Relaxed structures: AgCrSe2

In AgCrSe2, one Ag atom in 7 was replaced by Cu or Rb. All runs used one cell of 28 atoms, in which the atoms and the lattice relaxed.

AgCrSe2 (R3m), spin-polarized, relaxed in r2SCAN (VASP):
{"group": "R3m", "cell": {"a": 3.728, "c": 21.089}, "sites": [["Ag", "3a", 0, 0, 0.849], ["Cr", "3a", 0, 0, 0.0001], ["Se", "3a", 0, 0, 0.2659], ["Se", "3a", 0, 0, 0.7292]]}

Cu substituting for Ag in AgCrSe2 (R3m), 1 in 7, spin-polarized, relaxed in r2SCAN (VASP):
{"group": "R3", "cell": {"a": 9.869, "c": 20.794}, "sites": [["Ag", "9b", 0.047, 0.8001, 0.6743], ["Ag", "9b", 0.1704, 0.4568, 0.0093], ["Cr", "3a", 0, 0, 0.8593], ["Cr", "9b", 0.051, 0.812, 0.5262], ["Cr", "9b", 0.1459, 0.4293, 0.854], ["Cu", "3a", 0, 0, 0.0007], ["Se", "3a", 0, 0, 0.1174], ["Se", "3a", 0, 0, 0.595], ["Se", "9b", 0.0425, 0.8083, 0.795], ["Se", "9b", 0.0488, 0.8133, 0.2549], ["Se", "9b", 0.1411, 0.4344, 0.5962], ["Se", "9b", 0.1454, 0.4305, 0.1294]]}

Cu substituting for Ag in AgCrSe2 (R3m), 1 in 7, spin-polarized, relaxed in PBEsol (VASP):
{"group": "R3", "cell": {"a": 9.74, "c": 20.42}, "sites": [["Ag", "9b", 0.044, 0.7945, 0.6733], ["Ag", "9b", 0.1764, 0.4645, 0.009], ["Cr", "3a", 0, 0, 0.8601], ["Cr", "9b", 0.0531, 0.8139, 0.5275], ["Cr", "9b", 0.1461, 0.4291, 0.8535], ["Cu", "3a", 0, 0, 0.999], ["Se", "3a", 0, 0, 0.117], ["Se", "3a", 0, 0, 0.5968], ["Se", "9b", 0.0405, 0.8074, 0.7952], ["Se", "9b", 0.0489, 0.8138, 0.2537], ["Se", "9b", 0.138, 0.4341, 0.5972], ["Se", "9b", 0.1474, 0.4312, 0.1299]]}

Rb substituting for Ag in AgCrSe2 (R3m), 1 in 7, spin-polarized, relaxed in r2SCAN (VASP):
{"group": "R3", "cell": {"a": 9.891, "c": 21.836}, "sites": [["Ag", "9b", 0.0862, 0.3944, 0.7505], ["Ag", "9b", 0.1752, 0.7046, 0.4184], ["Cr", "3a", 0, 0, 0.5734], ["Cr", "9b", 0.0414, 0.2398, 0.233], ["Cr", "9b", 0.1418, 0.7139, 0.5775], ["Rb", "3a", 0, 0, 0.4117], ["Se", "3a", 0, 0, 0.2801], ["Se", "3a", 0, 0, 0.8491], ["Se", "9b", 0.0483, 0.244, 0.971], ["Se", "9b", 0.0606, 0.25, 0.51], ["Se", "9b", 0.1317, 0.7152, 0.8373], ["Se", "9b", 0.1473, 0.7219, 0.3007]]}

Rb substituting for Ag in AgCrSe2 (R3m), 1 in 7, spin-polarized, relaxed in PBEsol (VASP):
{"group": "R3", "cell": {"a": 9.752, "c": 21.462}, "sites": [["Ag", "9b", 0.0765, 0.3835, 0.7516], ["Ag", "9b", 0.177, 0.7038, 0.419], ["Cr", "3a", 0, 0, 0.5725], ["Cr", "9b", 0.0412, 0.242, 0.2316], ["Cr", "9b", 0.1402, 0.7118, 0.5787], ["Rb", "3a", 0, 0, 0.4099], ["Se", "3a", 0, 0, 0.2773], ["Se", "3a", 0, 0, 0.8514], ["Se", "9b", 0.0466, 0.2447, 0.9718], ["Se", "9b", 0.0651, 0.2511, 0.5096], ["Se", "9b", 0.13, 0.7152, 0.8369], ["Se", "9b", 0.1494, 0.7239, 0.3002]]}
